Relaxed structures: Au2Na

In Au2Na, one Na atom in 8 was replaced by As or Pb. All runs used one cell of 24 atoms, in which the atoms and the lattice relaxed.

As substituting for Na in Au2Na (Fd-3m), 1 in 8, relaxed in PBE (VASP):
{"group": "P-43m", "cell": {"a": 7.917}, "sites": [["As", "1a", 0, 0, 0], ["Au", "4e", 0.3753, 0.3753, 0.3753], ["Au", "12i", 0.1256, 0.1256, 0.3758], ["Na", "3c", 0, 0.5, 0.5], ["Na", "4e", 0.2412, 0.2412, 0.7588]]}

Pb substituting for Na in Au2Na (Fd-3m), 1 in 8, relaxed in PBE (VASP):
{"group": "P-43m", "cell": {"a": 7.953}, "sites": [["Au", "4e", 0.3753, 0.3753, 0.3753], ["Au", "12i", 0.126, 0.126, 0.377], ["Na", "3c", 0, 0.5, 0.5], ["Na", "4e", 0.2526, 0.2526, 0.7474], ["Pb", "1a", 0, 0, 0]]}
